Relaxed structures: Cu2ZnSnS4

The amount of Hf in Cu2ZnSnS4 was varied, by putting it in place of one Sn atom in cells of 64 and 40 atoms. In each cell the atoms and the lattice relaxed.

Hf substituting for Sn in Cu2ZnSnS4 (I-42m), 12.5% Hf, relaxed in HSE06:
{"group": "I-42m", "cell": {"a": 10.881, "c": 21.845}, "sites": [["Cu", "16j", 0.0003, 0.2503, 0.8748], ["Cu", "16j", 0.0003, 0.2493, 0.6245], ["Hf", "2b", 0, 0, 0.5], ["S", "8i", 0.1226, 0.1226, 0.6849], ["S", "8i", 0.1227, 0.1227, 0.1849], ["S", "8i", 0.1269, 0.1269, 0.9347], ["S", "8i", 0.1277, 0.1277, 0.4362], ["S", "16j", 0.1223, 0.377, 0.3152], ["S", "16j", 0.127, 0.3724, 0.0651], ["Sn", "2a", 0, 0, 0], ["Sn", "4c", 0, 0.5, 0], ["Sn", "8i", 0.2499, 0.2499, 0.2501], ["Zn", "4d", 0, 0.5, 0.25], ["Zn", "4e", 0, 0, 0.2499], ["Zn", "8i", 0.2486, 0.2486, 0]]}

Hf substituting for Sn in Cu2ZnSnS4 (I-42m), 12.5% Hf, relaxed in PBEsol:
{"group": "I-42m", "cell": {"a": 10.753, "c": 21.449}, "sites": [["Cu", "16j", 0.0006, 0.2505, 0.8747], ["Cu", "16j", 0.0007, 0.2486, 0.6241], ["Hf", "2b", 0, 0, 0.5], ["S", "8i", 0.1203, 0.1203, 0.6828], ["S", "8i", 0.1205, 0.1205, 0.1825], ["S", "8i", 0.1286, 0.1286, 0.4347], ["S", "8i", 0.1293, 0.1293, 0.9324], ["S", "16j", 0.1195, 0.3786, 0.3176], ["S", "16j", 0.1292, 0.3701, 0.0674], ["Sn", "2a", 0, 0, 0], ["Sn", "4c", 0, 0.5, 0], ["Sn", "8i", 0.2498, 0.2498, 0.2502], ["Zn", "4d", 0, 0.5, 0.25], ["Zn", "4e", 0, 0, 0.2497], ["Zn", "8i", 0.2489, 0.2489, 0]]}

Hf substituting for Sn in Cu2ZnSnS4 (I-42m), 12.5% Hf, relaxed in r2SCAN:
{"group": "I-42m", "cell": {"a": 10.821, "c": 21.647}, "sites": [["Cu", "16j", 0.0004, 0.2504, 0.8747], ["Cu", "16j", 0.0007, 0.2488, 0.6243], ["Hf", "2b", 0, 0, 0.5], ["S", "8i", 0.1212, 0.1212, 0.6837], ["S", "8i", 0.1213, 0.1213, 0.1835], ["S", "8i", 0.1283, 0.1283, 0.4353], ["S", "8i", 0.1284, 0.1284, 0.9334], ["S", "16j", 0.1206, 0.378, 0.3166], ["S", "16j", 0.1284, 0.3709, 0.0664], ["Sn", "2a", 0, 0, 0], ["Sn", "4c", 0, 0.5, 0], ["Sn", "8i", 0.2498, 0.2498, 0.2502], ["Zn", "4d", 0, 0.5, 0.25], ["Zn", "4e", 0, 0, 0.2498], ["Zn", "8i", 0.2488, 0.2488, 0.9999]]}

Hf substituting for Sn in Cu2ZnSnS4 (I-42m), 20% Hf, relaxed in HSE06:
{"group": "I-4", "cell": {"a": 12.177, "c": 10.904}, "sites": [["Cu", "2c", 0, 0.5, 0.25], ["Cu", "2d", 0, 0.5, 0.75], ["Cu", "8g", 0.0992, 0.1993, 0.7483], ["Cu", "8g", 0.1003, 0.1994, 0.2517], ["Hf", "2b", 0, 0, 0.5], ["S", "8g", 0.0475, 0.3496, 0.6299], ["S", "8g", 0.0491, 0.8532, 0.8693], ["S", "8g", 0.051, 0.8465, 0.3727], ["S", "8g", 0.0518, 0.3501, 0.1311], ["S", "8g", 0.2471, 0.7478, 0.6306], ["Sn", "8g", 0.1004, 0.7008, 0.0003], ["Zn", "2a", 0, 0, 0], ["Zn", "8g", 0.1005, 0.6976, 0.4998]]}

Hf substituting for Sn in Cu2ZnSnS4 (I-42m), 20% Hf, relaxed in PBEsol:
{"group": "I-4", "cell": {"a": 12.032, "c": 10.697}, "sites": [["Cu", "2c", 0, 0.5, 0.25], ["Cu", "2d", 0, 0.5, 0.75], ["Cu", "8g", 0.0986, 0.1988, 0.7469], ["Cu", "8g", 0.1006, 0.199, 0.2528], ["Hf", "2b", 0, 0, 0.5], ["S", "8g", 0.0447, 0.3489, 0.6339], ["S", "8g", 0.0482, 0.856, 0.8645], ["S", "8g", 0.0512, 0.845, 0.3702], ["S", "8g", 0.0548, 0.3505, 0.1363], ["S", "8g", 0.245, 0.746, 0.6356], ["Sn", "8g", 0.1001, 0.701, 0.0005], ["Zn", "2a", 0, 0, 0], ["Zn", "8g", 0.101, 0.6975, 0.4999]]}

Hf substituting for Sn in Cu2ZnSnS4 (I-42m), 20% Hf, relaxed in r2SCAN:
{"group": "I-4", "cell": {"a": 12.108, "c": 10.801}, "sites": [["Cu", "2c", 0, 0.5, 0.25], ["Cu", "2d", 0, 0.5, 0.75], ["Cu", "8g", 0.0987, 0.1991, 0.7475], ["Cu", "8g", 0.1005, 0.1991, 0.2524], ["Hf", "2b", 0, 0, 0.5], ["S", "8g", 0.0457, 0.3492, 0.6322], ["S", "8g", 0.0485, 0.8549, 0.8666], ["S", "8g", 0.0512, 0.8456, 0.3712], ["S", "8g", 0.0537, 0.3504, 0.1341], ["S", "8g", 0.2457, 0.7467, 0.6335], ["Sn", "8g", 0.1003, 0.7009, 0.0004], ["Zn", "2a", 0, 0, 0], ["Zn", "8g", 0.1008, 0.6977, 0.4997]]}
